Computed properties of Li2CaMgI6 (R3)

This crystal was derived from Li2CaMgCl6 (R3) by replacing Cl by I.

We optimised the atoms and lattice with plane-wave PBEsol in VASP, keeping the symmetry. For comparison we relaxed it with the hybrid HSE06 (VASP) and the machine-learned potential SevenNet-l3i5.

Computing times, on virtual CPUs of a shared Intel Xeon server
Method | k-points | One run
PBEsol (VASP) | 5×5×5 | not given
r2SCAN (GPAW) | 5×5×5 | 6.9 min on 8 CPUs
DD-RSH-CAM (VASP) | 3×3×3 | not given
HSE06 (VASP) | 3×3×3 | not given
SevenNet-l3i5 | n/a | under 1 s on 1 CPU
One run is the wall time to compute the 10-atom cell from scratch, at fixed geometry with those k-points, plus any analysis of its bands, orbitals and charges, which differs between methods. One run of DD-RSH-CAM (VASP) leaves out the run for its permittivity. Semilocal runs correct the energies, forces and stresses of HSE06 (VASP) for a coarse k-mesh, and a single run's time leaves them out.

Spin-orbit coupling is left out of the properties listed below, though the crystal holds I. The formation energy's elemental references include the I2 molecule. The HSE06 k-mesh is coarse, which can put its gap about 0.05 eV off.

Band gap (eV): PBEsol gives 3.38, HSE06 gives 4.48
Formation energy (eV/atom): PBEsol gives −1.448, HSE06 gives −1.462, SevenNet-l3i5 gives −1.351
Volume per atom (Å³): PBEsol gives 32.28, HSE06 gives 33.70, SevenNet-l3i5 gives 34.17
Bulk modulus (GPa): PBEsol gives 22, SevenNet-l3i5 gives 21

In PBEsol the gap is indirect; the valence edge is mainly I p; the conduction edge is mainly Ca d and Mg s. SOGGA11 in the program VASP has no result, as its relaxation didn't settle in 14 steps.

At 0 K, PBEsol finds no imaginary vibration at the zone centre.

The crystal is trigonal (R3). Its primitive cell in JSON:
{"lattice_angstrom": [[3.6973, 2.1346, 6.8163], [-3.6973, 2.1346, 6.8163], [0.0, -4.2693, 6.8163]], "species": ["Li", "Li", "Mg", "I", "I", "I", "I", "I", "I", "Ca"], "fractional": [[0.991, 0.991, 0.991], [0.4933, 0.4933, 0.4933], [0.3104, 0.3104, 0.3104], [0.5761, 0.9039, 0.2316], [0.9039, 0.2316, 0.5761], [0.2316, 0.5761, 0.9039], [0.0974, 0.7186, 0.3813], [0.7186, 0.3813, 0.0974], [0.3813, 0.0974, 0.7186], [0.8083, 0.8083, 0.8083]]}